MgCd2STeSe (C2/c)

This crystal was modelled from MgCd2SSe2 (Immm; itself made from CdSe by substitution) by replacing 50% of the Se by Te in an ordered pattern.

We optimised the atoms and lattice with plane-wave r2SCAN in VASP, keeping the symmetry. We then ran the hybrid HSE06 (VASP) on the result. For comparison we relaxed it with PBEsol (VASP).

Computing times, on virtual CPUs of a shared Intel Xeon server
Method | k-points | One run
r2SCAN (VASP) | 6×5×6 | not given
r2SCAN (GPAW) | 6×5×6 | 13 min on 8 CPUs
PBEsol (VASP) | 6×5×6 | not given
SCAN (VASP) | 6×5×6 | not given
TASK (GPAW) | 6×5×6 | 7.1 min on 8 CPUs
B1WC (VASP) | 3×3×3 | not given
HSE06 (VASP) | 3×3×3 | not given
One run is the wall time to compute the 12-atom cell from scratch, at fixed geometry with those k-points, plus any analysis of its bands, orbitals and charges, which differs between methods.

A machine-learned potential finds that this structure, once disturbed, distorts and gains at least 36 meV per atom. Spin-orbit coupling is left out of the properties listed below, though the crystal holds Te. The formation energy's elemental references include the S8 molecule.

The crystal is monoclinic (C2/c). Its primitive cell in extended XYZ format, in Å:
12
Lattice="4.0118 5.6691 0 4.0373 -5.6872 0 -2.0059 -2.8346 -6.1291" pbc="T T T"
Mg 2.019 -2.844 0
Mg 2.006 2.835 0
S 4.031 -2.848 -6.03
S 2.012 -0.005 -0.099
Te 2.025 -5.683 -4.002
Te 4.018 2.83 -2.127
Se 2.012 -0.005 -4.308
Se 4.031 -2.848 -1.821
Cd 2.068 -2.746 -4.26
Cd 1.957 2.737 -4.26
Cd 4.086 -5.589 -1.869
Cd 3.975 -0.107 -1.869

Band gap (eV): r2SCAN gives 0.40, HSE06 gives 0.68, PBEsol gives 0.02
Formation energy (eV/atom): r2SCAN gives −0.791, PBEsol gives −0.623
Volume per atom (Å³): r2SCAN gives 23.34, PBEsol gives 22.71
Harmonic-mean electron mass (m_e): r2SCAN gives 0.334

In r2SCAN the gap is nearly direct in this ordered cell; the valence edge is mainly Te p and Se p. TASK in the program GPAW disagrees on the band gap, giving 0.99 eV.

At 0 K, PBEsol finds it unstable against strain.